Relaxed structures: Pb2SSe

In Pb2SSe, one Pb atom in 16 (next to 2 S and 4 Se) was replaced by Al, Ag or Sn. All runs used one cell of 32 atoms, in which the atoms and the lattice relaxed.

Pb2SSe (P4mm), relaxed in r2SCAN:
{"group": "P4mm", "cell": {"a": 4.3, "c": 6.081}, "sites": [["Pb", "1a", 0, 0, 0.7502], ["Pb", "1b", 0.5, 0.5, 0.25], ["S", "1a", 0, 0, 0.2498], ["Se", "1b", 0.5, 0.5, 0.7499]]}

Al substituting for Pb (next to 2 S and 4 Se) in Pb2SSe (P4mm), 1 in 16, relaxed in PBEsol:
32
Lattice="8.445 -0.0001 5.9987 0 8.4333 5.9985 0.0003 -8.4332 5.9984" pbc="T T T"
S 0.057 0 3.821
S 0.016 -4.216 4.48
Pb 2.09 -2.097 4.452
S 4.238 -0.001 4.482
Pb 2.09 2.098 4.452
S 0.016 4.215 4.48
Se 2.073 -6.359 7.486
Pb 4.167 -4.253 7.49
Se 2.103 -2.106 7.482
Se 6.504 -1.931 7.487
Pb 4.2 0 7.49
Al 8.173 0 7.487
Se 6.504 1.93 7.487
Se 2.103 2.107 7.482
Pb 4.166 4.252 7.49
Se 2.073 6.359 7.486
Pb 6.326 -6.327 10.498
S 4.263 -4.216 10.485
Pb 2.104 -2.111 10.52
Pb 6.339 -2.094 10.475
S 4.239 -0.001 10.478
Pb 2.103 2.111 10.52
Pb 6.339 2.094 10.475
S 4.262 4.215 10.485
Pb 6.325 6.327 10.498
S 0.059 0 11.139
Pb 8.444 -4.228 13.488
Se 6.345 -2.097 13.484
Pb 4.194 0 13.488
Se 6.344 2.097 13.483
Pb 8.444 4.227 13.488
Pb 8.423 0 13.656

Al substituting for Pb (next to 2 S and 4 Se) in Pb2SSe (P4mm), 1 in 16, relaxed in r2SCAN:
32
Lattice="8.6377 -0.0008 6.0381 -0.0322 8.542 6.0823 -0.0336 -8.545 6.0865" pbc="T T T"
S 0.145 -0.001 3.709
S 0.081 -4.269 4.478
Pb 2.034 -2.14 4.465
S 4.412 -0.001 4.451
Pb 2.033 2.137 4.463
S 0.085 4.268 4.476
Se 2.271 -6.285 7.578
Pb 4.262 -4.246 7.592
Se 2.116 -2.124 7.566
Se 6.622 -1.966 7.555
Al 8.096 -0.001 7.56
Se 6.622 1.962 7.555
Se 2.117 2.121 7.564
Pb 4.262 4.242 7.59
Se 2.272 6.282 7.575
Pb -0.024 -4.278 7.679
Pb 4.203 -0.002 7.666
Pb -0.023 4.273 7.677
Pb 6.343 -6.419 10.602
S 4.404 -4.265 10.59
Pb 6.345 -2.125 10.624
S 4.361 -0.001 10.551
Pb 6.344 2.119 10.622
S 4.405 4.262 10.587
Pb 6.344 6.416 10.6
Pb 1.984 -2.133 10.717
Pb 1.986 2.124 10.717
S 0.077 -0.004 11.497
Se 6.457 -2.148 13.64
Se 6.458 2.142 13.639
Pb 4.232 -0.004 13.735
Pb 8.55 -0.002 13.673

Ag substituting for Pb (next to 2 S and 4 Se) in Pb2SSe (P4mm), 1 in 16, relaxed in PBEsol:
{"group": "I4mm", "cell": {"a": 11.904, "c": 11.959}, "sites": [["Ag", "2a", 0, 0, 0.8465], ["Pb", "2a", 0, 0, 0.3718], ["Pb", "4b", 0, 0.5, 0.3741], ["Pb", "8c", 0.2482, 0.2482, 0.8747], ["Pb", "8d", 0, 0.2467, 0.1233], ["Pb", "8d", 0, 0.2482, 0.627], ["S", "2a", 0, 0, 0.1309], ["S", "2a", 0, 0, 0.6266], ["S", "4b", 0, 0.5, 0.1278], ["S", "8c", 0.2499, 0.2499, 0.6273], ["Se", "8d", 0, 0.2381, 0.8764], ["Se", "8d", 0, 0.2507, 0.3765]]}

Ag substituting for Pb (next to 2 S and 4 Se) in Pb2SSe (P4mm), 1 in 16, relaxed in r2SCAN:
{"group": "I4mm", "cell": {"a": 12.051, "c": 12.128}, "sites": [["Ag", "2a", 0, 0, 0.8476], ["Pb", "2a", 0, 0, 0.3712], ["Pb", "4b", 0, 0.5, 0.3709], ["Pb", "8c", 0.2479, 0.2479, 0.8698], ["Pb", "8d", 0, 0.2466, 0.1227], ["Pb", "8d", 0, 0.2477, 0.6265], ["S", "2a", 0, 0, 0.1326], ["S", "2a", 0, 0, 0.6265], ["S", "4b", 0, 0.5, 0.131], ["S", "8c", 0.2499, 0.2499, 0.6308], ["Se", "8d", 0, 0.2406, 0.8773], ["Se", "8d", 0, 0.2507, 0.3775]]}

Sn substituting for Pb (next to 2 S and 4 Se) in Pb2SSe (P4mm), 1 in 16, relaxed in PBEsol:
{"group": "I4mm", "cell": {"a": 11.998, "c": 12.028}, "sites": [["Pb", "2a", 0, 0, 0.368], ["Pb", "4b", 0, 0.5, 0.3696], ["Pb", "8c", 0.2498, 0.2498, 0.8716], ["Pb", "8d", 0, 0.2491, 0.1243], ["Pb", "8d", 0, 0.2509, 0.6249], ["S", "2a", 0, 0, 0.1313], ["S", "2a", 0, 0, 0.6369], ["S", "4b", 0, 0.5, 0.1288], ["S", "8c", 0.25, 0.25, 0.1276], ["Se", "8d", 0, 0.247, 0.8759], ["Se", "8d", 0, 0.2501, 0.3763], ["Sn", "2a", 0, 0, 0.8642]]}

Sn substituting for Pb (next to 2 S and 4 Se) in Pb2SSe (P4mm), 1 in 16, relaxed in r2SCAN:
{"group": "I4mm", "cell": {"a": 12.144, "c": 12.223}, "sites": [["Pb", "2a", 0, 0, 0.3666], ["Pb", "4b", 0, 0.5, 0.366], ["Pb", "8c", 0.2497, 0.2497, 0.8668], ["Pb", "8d", 0, 0.2484, 0.1233], ["Pb", "8d", 0, 0.252, 0.6241], ["S", "2a", 0, 0, 0.1379], ["S", "2a", 0, 0, 0.6418], ["S", "4b", 0, 0.5, 0.1324], ["S", "8c", 0.2499, 0.2499, 0.1316], ["Se", "8d", 0, 0.2473, 0.8764], ["Se", "8d", 0, 0.2503, 0.3772], ["Sn", "2a", 0, 0, 0.8595]]}
